Relaxed structures from a DFT study of Cr on Ga's site in Ga2O3 (C2/m)

They can include metastable forms and reference structures, such as a clean host or a free molecule. Learned potentials proposed many of the starting structures, and made any amorphous part.

A periodic cell (CrGa31O48, charge +2, atomic moments summing to 0.9 μB), relaxed in r2SCAN:
80
Lattice="7.5168 1.5199 -5.6385 -6.1282 7.5993 -0.0024 4.7396 7.5993 5.6432" pbc="T T T"
O 3.44 6.116 -5.283
Ga 5.3 3.031 -4.601
Ga 5.317 6.034 -4.648
O 7.213 3.037 -4.277
O 1.086 7.603 -4.27
Ga 8.202 4.558 -3.976
Ga 2.078 6.077 -3.99
Ga 2.053 9.12 -3.954
O 4.948 4.571 -3.453
O 5.033 7.718 -3.457
O 4.931 1.516 -3.434
O 2.588 3.047 -2.203
O 2.592 6.099 -2.223
O 8.666 7.609 -2.222
O 2.592 9.125 -2.206
O 2.578 12.147 -2.214
Ga 5.416 4.552 -1.678
Ga -0.693 6.075 -1.668
Ga -0.71 9.106 -1.672
Ga 5.442 7.602 -1.586
Ga 5.434 10.631 -1.584
O 0.302 4.556 -1.363
O 6.421 6.075 -1.42
O 6.44 9.118 -1.403
O 0.279 10.629 -1.376
O 6.416 12.157 -1.405
O 0.294 7.596 -1.347
Ga 2.206 1.542 -1.063
Ga 2.213 4.577 -1.068
Ga 2.211 7.602 -1.057
Ga 8.333 6.075 -1.045
Ga 8.344 9.114 -1.03
Ga 2.191 10.64 -1.041
O 4.086 4.568 -0.362
O 10.215 9.118 -0.351
O 4.083 13.679 -0.353
O -2.025 6.119 -0.312
O 4.086 7.603 -0.344
O -2.029 9.076 -0.304
O 4.077 10.627 -0.342
O 2.028 6.086 0.344
O 8.154 7.595 0.35
O 2.02 9.102 0.346
O 8.159 10.65 0.339
O 2.023 12.152 0.344
O 2.05 3.005 0.373
O -3.995 7.597 0.449
Ga -2.202 10.687 1.006
Ga 3.912 15.195 1.042
Ga 3.923 6.086 1.059
Cr -2.19 7.598 1.08
Ga 3.92 9.117 1.069
Ga 3.909 12.157 1.055
O -0.386 7.593 1.297
O -0.316 4.565 1.365
O 5.831 6.087 1.376
O 5.839 9.12 1.373
O -0.322 10.635 1.378
O 5.828 12.157 1.367
Ga 0.721 6.05 1.65
Ga 0.711 9.145 1.643
Ga 6.838 7.602 1.682
Ga 6.836 10.642 1.664
Ga 0.696 12.165 1.656
O 3.552 4.553 2.205
O 3.554 7.596 2.213
O -2.484 8.997 2.184
O 3.555 10.633 2.21
O 3.553 13.679 2.213
O 1.144 9.09 3.407
O 1.183 12.148 3.43
O 1.178 15.198 3.472
Ga 4.035 7.596 3.983
Ga 4.053 10.627 3.974
Ga -2.102 12.167 3.979
O 5.051 9.106 4.287
O -1.086 13.68 4.284
Ga 0.815 10.621 4.569
Ga 0.815 13.653 4.569
O 2.698 10.631 5.264

A periodic cell (CrGa63O96, charge +3), relaxed in r2SCAN:
160
Lattice="0 -12.1589 0 10.8679 0 5.6456 -2.7772 -6.0795 11.2817" pbc="T T T"
O -0.282 -10.637 1.368
O -0.282 -7.604 1.369
O -0.282 -4.554 1.369
O -0.283 -1.522 1.368
Ga 0.655 -12.159 1.72
Ga 0.706 -9.115 1.682
Ga 0.706 -6.078 1.666
Ga 0.706 -3.042 1.681
O 3.641 -10.834 2.213
O 3.558 -7.617 2.197
O 3.56 -4.535 2.193
O 3.64 -1.324 2.207
O 1.235 -12.16 3.449
O 1.23 -9.142 3.439
O 1.201 -6.082 3.437
O 1.229 -3.021 3.44
Ga 4.02 -7.591 3.98
Ga 4.018 -4.571 3.976
Ga 4.077 -10.64 4.14
Ga 4.073 -1.524 4.133
O 5.061 -12.162 4.238
O 5.035 -9.116 4.222
O 5.034 -3.046 4.22
O 5.028 -6.08 4.254
Ga 0.802 -13.684 4.615
Ga 6.987 -12.16 4.624
Ga 0.802 -10.638 4.615
Ga 6.961 -9.113 4.603
Ga 0.827 -7.604 4.599
Ga 6.945 -6.081 4.601
Ga 0.827 -4.561 4.599
Ga 6.959 -3.049 4.603
O 2.692 -13.673 5.313
O 8.848 -12.161 5.29
O 2.692 -10.647 5.315
O 8.837 -9.133 5.287
O 2.709 -7.605 5.303
O 8.834 -6.082 5.291
O 2.709 -4.556 5.302
O 8.836 -3.03 5.287
O 0.644 -12.16 5.993
O 6.766 -10.641 5.985
O 0.654 -9.123 5.998
O 6.772 -7.605 5.991
O 0.66 -6.081 6.004
O 6.773 -4.556 5.991
O 0.655 -3.04 5.998
O 6.766 -1.52 5.985
Ga 2.515 -12.161 6.724
Ga 8.661 -10.636 6.693
Ga 2.526 -9.106 6.711
Ga 8.664 -7.598 6.693
Ga 2.54 -6.081 6.692
Ga 8.665 -4.564 6.694
Ga 2.528 -3.056 6.711
Ga 8.661 -1.527 6.694
O -1.686 -13.687 7.025
O 4.445 -12.156 6.99
O -1.689 -10.629 7.023
O 4.442 -9.123 7.009
O 4.44 -6.078 7.038
O 4.442 -3.033 7.009
O -1.666 -7.592 7.053
O -1.665 -4.563 7.055
Ga -0.676 -15.194 7.307
Ga 5.445 -13.674 7.318
Ga -0.705 -12.156 7.287
Ga 5.447 -10.638 7.319
Ga -0.679 -9.12 7.304
Ga 5.442 -7.599 7.303
Ga -0.659 -6.077 7.322
Ga 5.442 -4.555 7.303
O 8.307 -12.161 7.842
O 8.31 -9.122 7.849
O 8.309 -3.041 7.849
O 2.169 -13.687 7.852
O 2.168 -10.634 7.852
O 2.163 -7.59 7.872
O 8.314 -6.081 7.854
O 2.163 -4.572 7.873
O -0.174 -15.196 9.09
O 5.913 -13.68 9.089
O -0.198 -12.159 9.055
O 5.915 -10.642 9.089
O -0.177 -9.124 9.087
O 5.908 -7.605 9.082
O -0.199 -6.081 9.128
O 5.908 -4.556 9.082
Ga 2.676 -13.68 9.607
Ga 8.756 -12.164 9.627
Ga 2.677 -10.643 9.606
Ga 8.777 -9.124 9.629
Ga 2.671 -7.588 9.628
Ga 8.802 -6.085 9.627
Ga 2.672 -4.577 9.629
Ga 8.777 -3.046 9.629
O 3.636 -15.209 9.949
O 9.778 -13.677 9.898
O 3.659 -12.161 9.908
O 9.778 -10.651 9.898
O 3.638 -9.114 9.945
O 9.793 -7.613 9.912
O 9.793 -4.557 9.913
O 3.656 -6.082 9.987
Ga -0.56 -16.696 10.213
Ga 5.567 -15.201 10.241
Ga -0.569 -13.656 10.203
Ga -0.57 -10.661 10.204
Ga 5.567 -9.122 10.24
Ga -0.56 -7.626 10.212
Ga 5.591 -6.081 10.226
Ga 5.562 -12.162 10.252
O 7.444 -15.209 10.944
O 1.321 -13.668 10.906
O 7.435 -12.162 10.946
O 1.321 -10.65 10.904
O 7.444 -9.114 10.943
O 7.46 -6.082 10.938
O 1.336 -16.805 11
O 1.335 -7.524 10.997
O 5.376 -13.695 11.649
O -0.73 -12.159 11.63
O 5.376 -10.628 11.648
O 5.387 -7.583 11.643
O 5.386 -4.579 11.645
O -0.687 -15.263 11.675
O -0.691 -9.058 11.671
O -0.623 -6.077 11.778
Ga 1.181 -15.103 12.235
Ga 1.183 -9.207 12.226
Ga 7.27 -13.686 12.348
Ga 1.135 -12.156 12.334
Ga 7.267 -10.636 12.348
Ga 7.298 -7.597 12.339
Ga 7.298 -4.567 12.339
Cr 1.129 -6.074 12.448
O 2.94 -6.079 12.636
O 3.021 -15.222 12.682
O 3.037 -12.158 12.653
O 3.024 -9.095 12.678
Ga 4.088 -16.697 12.941
Ga 4.044 -13.672 12.95
Ga 4.091 -7.621 12.941
Ga 4.044 -10.643 12.95
O 6.914 -15.216 13.503
O 6.915 -12.162 13.503
O 6.913 -9.106 13.503
O 6.921 -6.082 13.501
O 4.497 -16.738 14.709
O 4.515 -13.685 14.717
O 4.516 -10.635 14.717
O 4.498 -7.582 14.71
Ga 7.403 -15.212 15.271
Ga 7.398 -12.165 15.273
Ga 7.402 -9.118 15.271
Ga 7.411 -6.086 15.267
O 8.415 -16.73 15.59
O 8.403 -13.691 15.565
O 8.402 -10.637 15.563
O 8.415 -7.599 15.589

A periodic cell (CrGa63O96, charge +1, atomic moments summing to 1.8 μB), relaxed in r2SCAN:
160
Lattice="0 -12.1589 0 10.8679 0 5.6456 -2.7772 -6.0795 11.2817" pbc="T T T"
O -0.287 -10.639 1.367
O -0.293 -7.596 1.373
O -0.293 -4.553 1.373
O -0.287 -1.511 1.367
Ga 0.699 -12.154 1.675
Ga 0.698 -9.113 1.666
Ga 0.701 -6.074 1.665
Ga 0.699 -3.036 1.666
O 3.604 -10.71 2.195
O 3.559 -7.608 2.21
O 3.56 -4.548 2.21
O 3.605 -1.443 2.195
O 1.195 -12.158 3.438
O 1.196 -9.126 3.433
O 1.184 -6.078 3.437
O 1.197 -3.03 3.434
Ga 4.043 -10.646 4.009
Ga 4.036 -7.598 3.985
Ga 4.036 -4.561 3.985
Ga 4.042 -1.511 4.012
O 5.031 -3.032 4.249
O 5.049 -12.158 4.253
O 5.032 -9.125 4.251
O 5.034 -6.079 4.266
Ga 0.813 -13.677 4.6
Ga 6.953 -12.159 4.611
Ga 0.814 -10.639 4.6
Ga 6.945 -9.119 4.597
Ga 0.823 -7.6 4.596
Ga 6.946 -6.079 4.597
Ga 0.823 -4.557 4.596
Ga 6.944 -3.039 4.597
O 2.702 -13.675 5.292
O 8.833 -12.159 5.289
O 2.703 -10.64 5.291
O 8.83 -9.124 5.287
O 2.707 -7.599 5.296
O 8.832 -6.078 5.29
O 2.707 -4.557 5.296
O 8.83 -3.033 5.287
O 0.645 -12.158 5.995
O 6.774 -10.638 5.992
O 0.651 -9.12 5.995
O 6.774 -7.601 5.993
O 0.652 -6.078 5.999
O 6.774 -4.556 5.993
O 0.651 -3.038 5.995
O 6.773 -1.52 5.992
Ga 2.528 -12.158 6.696
Ga 8.663 -10.637 6.692
Ga 2.533 -9.116 6.694
Ga 8.662 -7.598 6.691
Ga 2.535 -6.079 6.69
Ga 8.662 -4.558 6.691
Ga 2.533 -3.041 6.694
Ga 8.663 -1.519 6.692
O -1.683 -13.679 7.022
O 4.442 -12.155 7.008
O -1.684 -10.631 7.022
O 4.442 -9.116 7.017
O -1.677 -7.593 7.031
O 4.441 -6.076 7.028
O -1.677 -4.559 7.031
O 4.442 -3.035 7.017
Ga -0.68 -15.195 7.307
Ga 5.44 -13.674 7.307
Ga -0.69 -12.155 7.303
Ga 5.441 -10.635 7.307
Ga -0.68 -9.115 7.306
Ga 5.442 -7.596 7.304
Ga -0.674 -6.075 7.312
Ga 5.442 -4.554 7.304
O 8.305 -12.158 7.847
O 2.173 -10.637 7.85
O 8.306 -9.12 7.848
O 8.306 -3.037 7.849
O 2.173 -13.68 7.85
O 2.171 -7.596 7.858
O 8.305 -6.078 7.85
O 2.17 -4.562 7.857
O -0.193 -15.202 9.085
O 5.914 -13.679 9.081
O -0.206 -12.158 9.077
O 5.915 -10.64 9.081
O -0.193 -9.116 9.084
O 5.914 -7.601 9.08
O -0.205 -6.079 9.098
O 5.914 -4.558 9.08
Ga 2.653 -13.682 9.621
Ga 8.773 -12.162 9.624
Ga 2.654 -10.644 9.62
Ga 8.779 -9.122 9.624
Ga 2.663 -7.6 9.621
Ga 8.789 -6.083 9.623
Ga 2.661 -4.567 9.62
Ga 8.778 -3.043 9.624
O 3.642 -15.204 9.923
O 9.777 -13.68 9.907
O 3.648 -12.162 9.912
O 9.778 -10.643 9.907
O 3.644 -9.12 9.923
O 9.783 -7.605 9.912
O 3.651 -6.082 9.941
O 9.783 -4.559 9.912
Ga -0.572 -16.709 10.231
Ga 5.56 -15.198 10.239
Ga -0.568 -13.675 10.233
Ga 5.558 -12.16 10.241
Ga -0.567 -10.643 10.233
Ga 5.561 -9.122 10.238
Ga -0.57 -7.609 10.231
Ga 5.573 -6.08 10.231
O 7.443 -15.204 10.936
O 1.317 -13.683 10.933
O 7.442 -12.16 10.937
O 1.318 -10.634 10.933
O 7.444 -9.116 10.935
O 7.451 -6.08 10.934
O 1.331 -16.753 10.965
O 1.333 -7.568 10.965
O -0.726 -15.217 11.647
O 5.383 -13.683 11.642
O -0.737 -12.158 11.637
O 5.383 -10.635 11.641
O -0.725 -9.098 11.649
O 5.384 -7.59 11.639
O 5.383 -4.57 11.641
O -0.679 -6.079 11.673
Ga 1.148 -15.182 12.32
Ga 7.273 -13.681 12.336
Ga 1.141 -12.158 12.335
Ga 7.273 -10.638 12.336
Ga 1.151 -9.137 12.318
Ga 7.284 -7.599 12.334
Cr 1.174 -6.081 12.33
Ga 7.283 -4.563 12.335
O 3.004 -6.078 12.626
O 3.044 -15.202 12.666
O 3.047 -12.156 12.661
O 3.045 -9.111 12.666
Ga 4.066 -16.699 12.944
Ga 4.049 -13.673 12.947
Ga 4.05 -10.639 12.947
Ga 4.069 -7.614 12.942
O 6.913 -15.205 13.495
O 6.915 -12.159 13.495
O 6.913 -9.114 13.495
O 6.914 -6.081 13.493
O 4.512 -16.731 14.711
O 4.523 -13.682 14.719
O 4.523 -10.634 14.719
O 4.512 -7.586 14.71
Ga 7.393 -15.205 15.267
Ga 7.395 -12.163 15.268
Ga 7.394 -9.121 15.267
Ga 7.392 -6.084 15.264
O 8.395 -16.727 15.564
O 8.394 -13.685 15.556
O 8.395 -10.639 15.557
O 8.397 -7.599 15.564

A periodic cell (CrGa63O96, atomic moments summing to 2.7 μB), relaxed in r2SCAN:
160
Lattice="0 -12.1589 0 10.8679 0 5.6456 -2.7772 -6.0795 11.2817" pbc="T T T"
O -0.297 -10.636 1.376
O -0.297 -7.596 1.376
O -0.297 -4.556 1.376
O -0.296 -1.516 1.376
Ga 0.704 -12.155 1.664
Ga 0.701 -9.116 1.663
Ga 0.701 -6.076 1.663
Ga 0.701 -3.036 1.662
O 3.57 -10.647 2.197
O 3.56 -7.598 2.209
O 3.561 -4.561 2.209
O 3.569 -1.513 2.198
O 1.177 -12.159 3.436
O 1.178 -9.12 3.436
O 1.176 -6.08 3.436
O 1.177 -3.039 3.435
Ga 4.038 -10.646 3.973
Ga 4.038 -7.604 3.982
Ga 4.038 -4.562 3.982
Ga 4.038 -1.52 3.974
O 5.035 -12.162 4.275
O 5.035 -9.124 4.266
O 5.035 -6.083 4.269
O 5.035 -3.041 4.266
Ga 0.818 -13.679 4.595
Ga 6.944 -12.16 4.599
Ga 0.818 -10.64 4.595
Ga 6.944 -9.12 4.601
Ga 0.817 -7.6 4.595
Ga 6.944 -6.08 4.6
Ga 0.818 -4.56 4.595
Ga 6.944 -3.04 4.601
O 2.705 -13.679 5.287
O 8.831 -12.159 5.294
O 2.705 -10.64 5.286
O 8.832 -9.118 5.295
O 2.703 -7.599 5.291
O 8.832 -6.08 5.294
O 2.703 -4.561 5.291
O 8.832 -3.041 5.295
O 0.647 -12.159 5.995
O 6.775 -10.64 5.999
O 0.647 -9.12 5.994
O 6.773 -7.599 5.998
O 0.646 -6.079 5.995
O 6.773 -4.56 5.998
O 0.647 -3.039 5.994
O 6.775 -1.52 5.999
Ga 2.534 -12.159 6.686
Ga 8.661 -10.639 6.693
Ga 2.534 -9.12 6.687
Ga 8.661 -7.599 6.693
Ga 2.533 -6.079 6.689
Ga 8.661 -4.559 6.693
Ga 2.534 -3.039 6.687
Ga 8.661 -1.52 6.693
O -1.686 -13.675 7.017
O 4.441 -12.156 7.022
O -1.686 -10.636 7.017
O 4.442 -9.116 7.02
O -1.686 -7.597 7.018
O 4.441 -6.077 7.022
O -1.686 -4.556 7.018
O 4.442 -3.038 7.02
Ga -0.688 -15.194 7.302
Ga 5.44 -13.675 7.306
Ga -0.687 -12.155 7.303
Ga 5.44 -10.636 7.306
Ga -0.688 -9.117 7.303
Ga 5.44 -7.596 7.308
Ga -0.688 -6.076 7.303
Ga 5.44 -4.557 7.308
O 2.173 -13.679 7.847
O 2.173 -10.639 7.847
O 2.172 -7.6 7.848
O 2.172 -4.56 7.849
O 8.302 -12.159 7.852
O 8.302 -9.119 7.852
O 8.302 -6.08 7.852
O 8.302 -3.04 7.852
O -0.212 -15.198 9.076
O 5.915 -13.68 9.08
O -0.212 -12.159 9.077
O 5.915 -10.639 9.08
O -0.213 -9.119 9.077
O 5.914 -7.599 9.082
O -0.215 -6.078 9.079
O 5.914 -4.561 9.082
Ga 2.648 -13.682 9.621
Ga 8.778 -12.163 9.625
Ga 2.648 -10.644 9.62
Ga 8.777 -9.123 9.625
Ga 2.651 -7.605 9.62
Ga 8.777 -6.083 9.625
Ga 2.651 -4.562 9.621
Ga 8.777 -3.044 9.625
O 3.646 -15.201 9.91
O 9.776 -13.682 9.912
O 3.647 -12.162 9.91
O 9.776 -10.642 9.912
O 3.646 -9.124 9.91
O 9.776 -7.603 9.912
O 3.644 -6.083 9.914
O 9.776 -4.563 9.912
Ga -0.579 -16.714 10.234
Ga 5.557 -15.199 10.241
Ga -0.572 -13.678 10.236
Ga 5.557 -12.16 10.239
Ga -0.572 -10.641 10.236
Ga 5.556 -9.12 10.24
Ga -0.578 -7.602 10.234
Ga 5.555 -6.08 10.242
O 1.313 -16.718 10.931
O 7.444 -15.199 10.934
O 1.315 -13.68 10.931
O 7.443 -12.16 10.934
O 1.315 -10.639 10.931
O 7.443 -9.12 10.934
O 1.314 -7.602 10.93
O 7.443 -6.08 10.934
O -0.741 -15.199 11.636
O 5.385 -13.678 11.639
O -0.742 -12.159 11.635
O 5.385 -10.64 11.639
O -0.741 -9.117 11.634
O 5.386 -7.601 11.639
O -0.743 -6.078 11.633
O 5.386 -4.559 11.639
Ga 1.146 -15.195 12.333
Ga 7.272 -13.678 12.333
Ga 1.144 -12.159 12.33
Ga 7.272 -10.64 12.332
Ga 1.146 -9.122 12.333
Ga 7.272 -7.6 12.333
Cr 1.146 -6.08 12.282
Ga 7.272 -4.559 12.333
O 3.055 -15.197 12.66
O 3.053 -12.156 12.661
O 3.055 -9.115 12.659
O 3.059 -6.077 12.674
Ga 4.052 -13.675 12.948
Ga 4.052 -10.635 12.948
Ga 4.055 -16.716 12.952
Ga 4.055 -7.595 12.952
O 6.913 -15.198 13.492
O 6.913 -12.159 13.493
O 6.913 -9.12 13.492
O 6.914 -6.08 13.492
O 4.532 -16.717 14.725
O 4.526 -13.679 14.722
O 4.526 -10.639 14.722
O 4.532 -7.601 14.725
Ga 7.385 -15.201 15.266
Ga 7.388 -12.163 15.266
Ga 7.385 -9.124 15.265
Ga 7.385 -6.083 15.266
O 8.383 -16.721 15.552
O 8.387 -13.682 15.553
O 8.387 -10.642 15.553
O 8.384 -7.603 15.552

A periodic cell (CrGa63O96, charge +2, atomic moments summing to 0.9 μB), relaxed in r2SCAN:
160
Lattice="0 -12.1589 0 10.8679 0 5.6456 -2.7772 -6.0795 11.2817" pbc="T T T"
O -0.284 -10.64 1.367
O -0.291 -7.598 1.372
O -0.292 -4.555 1.372
O -0.285 -1.514 1.367
Ga 0.676 -12.157 1.7
Ga 0.695 -9.111 1.672
Ga 0.7 -6.075 1.668
Ga 0.694 -3.041 1.673
O 3.645 -10.754 2.193
O 3.56 -7.615 2.208
O 3.56 -4.541 2.207
O 3.645 -1.403 2.192
O 1.216 -12.159 3.444
O 1.212 -9.136 3.434
O 1.19 -6.079 3.439
O 1.211 -3.022 3.435
Ga 4.03 -7.596 3.987
Ga 4.03 -4.563 3.986
Ga 4.042 -10.647 4.056
Ga 4.043 -1.512 4.055
O 5.053 -12.159 4.238
O 5.026 -9.129 4.238
O 5.027 -3.031 4.237
O 5.031 -6.079 4.263
Ga 0.805 -13.679 4.61
Ga 6.961 -12.158 4.62
Ga 0.805 -10.639 4.609
Ga 6.946 -9.118 4.599
Ga 0.826 -7.602 4.598
Ga 6.945 -6.079 4.599
Ga 0.825 -4.558 4.598
Ga 6.945 -3.042 4.599
O 2.695 -13.673 5.301
O 8.835 -12.159 5.29
O 2.695 -10.643 5.302
O 8.829 -9.128 5.287
O 2.708 -7.601 5.301
O 8.83 -6.079 5.292
O 2.708 -4.556 5.3
O 8.828 -3.029 5.287
O 0.642 -12.158 5.998
O 6.77 -10.638 5.989
O 0.652 -9.121 5.996
O 6.773 -7.603 5.991
O 0.657 -6.08 6.003
O 6.773 -4.554 5.991
O 0.653 -3.038 5.996
O 6.769 -1.519 5.989
Ga 2.521 -12.159 6.71
Ga 8.66 -10.636 6.694
Ga 2.53 -9.111 6.703
Ga 8.661 -7.597 6.692
Ga 2.537 -6.079 6.691
Ga 8.661 -4.559 6.692
Ga 2.531 -3.046 6.702
Ga 8.659 -1.521 6.694
O -1.685 -13.682 7.023
O 4.442 -12.155 6.999
O -1.686 -10.629 7.023
O 4.441 -9.117 7.015
O -1.67 -7.589 7.044
O 4.44 -6.075 7.034
O -1.669 -4.562 7.045
O 4.441 -3.034 7.016
Ga -0.679 -15.193 7.306
Ga 5.44 -13.673 7.312
Ga -0.699 -12.154 7.301
Ga 5.441 -10.635 7.311
Ga -0.68 -9.116 7.304
Ga 5.443 -7.596 7.303
Ga -0.663 -6.075 7.321
Ga 5.443 -4.553 7.304
O 8.305 -12.158 7.845
O 8.306 -9.12 7.849
O 8.305 -3.037 7.849
O 2.17 -13.682 7.853
O 2.169 -10.636 7.853
O 2.166 -7.592 7.866
O 8.307 -6.078 7.853
O 2.165 -4.566 7.866
O -0.183 -15.195 9.086
O 5.915 -13.678 9.084
O -0.206 -12.158 9.073
O 5.915 -10.64 9.083
O -0.184 -9.121 9.084
O 5.912 -7.603 9.081
O -0.201 -6.079 9.123
O 5.913 -4.556 9.082
Ga 2.662 -13.681 9.618
Ga 8.764 -12.162 9.626
Ga 2.662 -10.644 9.617
Ga 8.778 -9.122 9.625
Ga 2.668 -7.597 9.623
Ga 8.797 -6.083 9.624
Ga 2.667 -4.568 9.622
Ga 8.778 -3.043 9.625
O 3.641 -15.206 9.935
O 9.777 -13.677 9.904
O 3.651 -12.162 9.913
O 9.777 -10.646 9.904
O 3.641 -9.117 9.934
O 9.789 -7.609 9.913
O 9.788 -4.556 9.913
O 3.652 -6.082 9.963
Ga -0.567 -16.693 10.219
Ga 5.565 -15.196 10.239
Ga -0.57 -13.669 10.227
Ga 5.56 -12.16 10.245
Ga -0.57 -10.648 10.227
Ga 5.565 -9.124 10.238
Ga -0.567 -7.625 10.218
Ga 5.584 -6.08 10.227
O 7.445 -15.206 10.94
O 1.318 -13.679 10.926
O 7.439 -12.159 10.942
O 1.319 -10.638 10.925
O 7.445 -9.113 10.939
O 7.458 -6.08 10.936
O 1.335 -16.764 10.984
O 1.334 -7.556 10.985
O 5.38 -13.687 11.646
O -0.736 -12.158 11.636
O 5.381 -10.632 11.645
O 5.387 -7.584 11.64
O 5.386 -4.575 11.641
O -0.713 -15.238 11.66
O -0.714 -9.078 11.66
O -0.638 -6.078 11.734
Ga 1.163 -15.151 12.288
Ga 7.272 -13.682 12.341
Ga 1.138 -12.157 12.337
Ga 7.271 -10.636 12.341
Ga 1.164 -9.165 12.287
Ga 7.293 -7.597 12.337
Ga 7.293 -4.564 12.337
Cr 1.163 -6.078 12.365
O 2.974 -6.079 12.608
O 3.039 -15.212 12.673
O 3.043 -12.158 12.66
O 3.041 -9.103 12.67
Ga 4.086 -16.693 12.942
Ga 4.05 -10.643 12.95
Ga 4.089 -7.623 12.942
Ga 4.05 -13.672 12.95
O 6.915 -15.21 13.5
O 6.914 -12.159 13.5
O 6.914 -9.108 13.5
O 6.917 -6.08 13.498
O 4.503 -16.738 14.709
O 4.518 -13.684 14.72
O 4.518 -10.633 14.719
O 4.503 -7.579 14.709
Ga 7.397 -15.207 15.271
Ga 7.395 -12.163 15.272
Ga 7.396 -9.118 15.271
Ga 7.396 -6.083 15.267
O 8.405 -16.729 15.579
O 8.398 -13.686 15.562
O 8.398 -10.637 15.562
O 8.405 -7.596 15.579

A periodic cell (CrGa31O48, charge +3), relaxed in HSE06:
80
Lattice="7.5168 1.5199 -5.6385 -6.1282 7.5993 -0.0024 4.7396 7.5993 5.6432" pbc="T T T"
O 3.471 6.109 -5.284
Ga 5.361 5.923 -4.811
Ga 5.301 2.981 -4.606
O 7.222 3.039 -4.29
O 1.102 7.597 -4.296
Ga 8.215 4.554 -3.979
Ga 2.092 6.077 -4.015
Ga 2.015 9.117 -3.922
O 4.967 4.558 -3.518
O 4.95 1.499 -3.43
O 5.026 7.843 -3.406
O 2.577 3.073 -2.21
O 2.578 6.138 -2.24
O 8.63 7.596 -2.243
O 2.571 9.14 -2.191
O 2.557 12.14 -2.215
Ga 5.42 4.554 -1.752
Ga -0.698 6.09 -1.654
Ga -0.72 9.104 -1.655
O 0.306 4.574 -1.355
O 6.423 6.062 -1.444
O 0.286 7.605 -1.357
Ga 5.498 7.582 -1.385
O 6.44 9.11 -1.38
O 0.251 10.638 -1.379
Ga 5.492 10.638 -1.383
O 6.418 12.162 -1.431
Ga 2.245 1.564 -1.076
Ga 2.206 4.631 -1.117
Ga 8.352 6.063 -1.056
Ga 8.387 9.089 -1.054
Ga 2.185 7.624 -1.05
Ga 2.164 10.652 -1.034
O 4.083 4.622 -0.433
O 10.23 9.107 -0.36
O 4.089 13.672 -0.368
O -2.039 6.081 -0.319
O 4.055 7.62 -0.306
O -2.044 9.089 -0.3
O 4.051 10.628 -0.312
O 8.154 7.588 0.346
O 8.163 10.638 0.314
O 2.017 12.152 0.347
O 2.082 2.999 0.401
O 2.015 6.104 0.358
O 1.995 9.109 0.368
O -3.95 7.592 0.525
Ga -2.175 10.809 0.862
Ga 3.917 15.18 1.048
Ga 3.898 6.133 1.101
Ga 3.894 9.132 1.119
Ga 3.907 12.171 1.079
Cr -2.285 7.595 1.252
O -0.464 7.583 1.306
O 5.847 12.154 1.342
O -0.334 4.55 1.36
O 5.829 6.107 1.35
O 5.846 9.124 1.368
O -0.363 10.635 1.371
Ga 0.681 6.047 1.631
Ga 0.65 9.13 1.614
Ga 0.667 12.169 1.627
Ga 6.848 7.608 1.696
Ga 6.85 10.643 1.655
O 3.582 4.568 2.18
O -2.491 8.856 2.242
O 3.584 10.649 2.222
O 3.573 13.68 2.219
O 3.578 7.621 2.258
O 1.092 9.061 3.373
O 1.155 12.122 3.396
O 1.16 15.192 3.487
Ga 4.09 7.599 4.018
Ga 4.117 10.626 3.958
Ga -2.099 12.174 3.961
O 5.092 9.111 4.306
O -1.065 13.666 4.282
Ga 0.826 10.585 4.51
Ga 0.841 13.615 4.543
O 2.71 10.582 5.185

A periodic cell (CrGa31O48, charge +1, net moment 2 μB), relaxed in HSE06:
80
Lattice="7.5168 1.5199 -5.6385 -6.1282 7.5993 -0.0024 4.7396 7.5993 5.6432" pbc="T T T"
O 3.443 6.107 -5.274
Ga 5.32 3.046 -4.596
Ga 5.322 6.069 -4.613
O 7.234 3.043 -4.272
O 1.108 7.614 -4.269
Ga 8.212 4.566 -3.974
Ga 2.088 6.088 -3.981
Ga 2.09 9.129 -3.969
O 5.016 7.691 -3.455
O 4.968 1.528 -3.435
O 4.974 4.577 -3.442
O 2.568 3.049 -2.197
O 2.567 6.097 -2.209
O 8.66 7.616 -2.212
O 2.56 9.131 -2.201
O 2.556 12.165 -2.206
Ga 5.428 4.568 -1.665
Ga -0.683 6.089 -1.669
Ga -0.69 9.122 -1.67
Ga 5.442 7.618 -1.633
Ga 5.437 10.64 -1.633
O 0.297 4.568 -1.367
O 6.416 6.092 -1.394
O 0.296 7.608 -1.358
O 6.434 9.129 -1.377
O 0.283 10.646 -1.371
O 6.418 12.164 -1.388
Ga 2.2 1.539 -1.051
Ga 2.21 4.576 -1.052
Ga 8.33 6.088 -1.042
Ga 2.21 7.61 -1.049
Ga 8.339 9.125 -1.031
Ga 2.198 10.65 -1.043
O 4.092 4.568 -0.357
O 4.094 7.61 -0.359
O 10.222 9.129 -0.357
O 4.09 10.643 -0.358
O 4.09 13.69 -0.359
O -2.019 6.122 -0.331
O -2.021 9.089 -0.325
O 2.053 3.032 0.373
O 2.035 6.093 0.362
O -4.018 7.607 0.398
O 8.167 7.606 0.364
O 2.032 9.12 0.362
O 8.171 10.654 0.36
O 2.036 12.165 0.359
Cr -2.168 7.603 1.041
Ga -2.198 10.665 1.038
Ga 3.929 12.167 1.049
Ga 3.932 15.206 1.044
Ga 3.934 6.091 1.054
Ga 3.934 9.127 1.056
O -0.352 7.608 1.333
O -0.295 4.571 1.37
O 5.844 6.09 1.38
O 5.848 9.129 1.381
O -0.299 10.648 1.379
O 5.844 12.167 1.375
Ga 0.709 6.073 1.657
Ga 6.835 7.609 1.676
Ga 0.707 9.144 1.656
Ga 6.836 10.649 1.669
Ga 0.702 12.171 1.664
O 3.578 4.563 2.207
O 3.583 7.607 2.207
O -2.501 9.045 2.186
O 3.583 10.645 2.206
O 3.585 13.688 2.208
O 1.144 9.114 3.424
O 1.17 12.164 3.441
O 1.165 15.207 3.458
Ga 4.044 7.607 3.98
Ga 4.052 10.645 3.976
Ga -2.087 12.17 3.981
O 5.038 9.123 4.278
O -1.093 13.688 4.277
Ga 0.814 10.638 4.589
Ga 0.81 13.675 4.586
O 2.705 10.65 5.272
